Relaxed structures: SrGeN2

In SrGeN2, every Ge atom was replaced by Si, Sn or Pb. Each began in the structure of SrGeN2, and the atoms and the lattice relaxed within its symmetry.

SrGeN2 (I-42d), relaxed in WC (SIESTA):
{"group": "I-42d", "cell": {"a": 5.697, "c": 7.083}, "sites": [["Ge", "4b", 0, 0, 0.5], ["N", "8d", 0.1578, 0.25, 0.625], ["Sr", "4a", 0, 0, 0]]}

SrPbN2 (I-42d), unstable to distortion according to a learned potential, relaxed in WC (SIESTA):
{"group": "I-42d", "cell": {"a": 6.131, "c": 7.838}, "sites": [["N", "8d", 0.2076, 0.25, 0.625], ["Pb", "4b", 0, 0, 0.5], ["Sr", "4a", 0, 0, 0]]}

SrSiN2 (I-42d), held on the lattice of SrGeN2, relaxed in HSE06 (our DFT code):
{"group": "I-42d", "cell": {"a": 5.618, "c": 7.245}, "sites": [["N", "8d", 0.1144, 0.25, 0.625], ["Si", "4b", 0, 0, 0.5], ["Sr", "4a", 0, 0, 0]]}
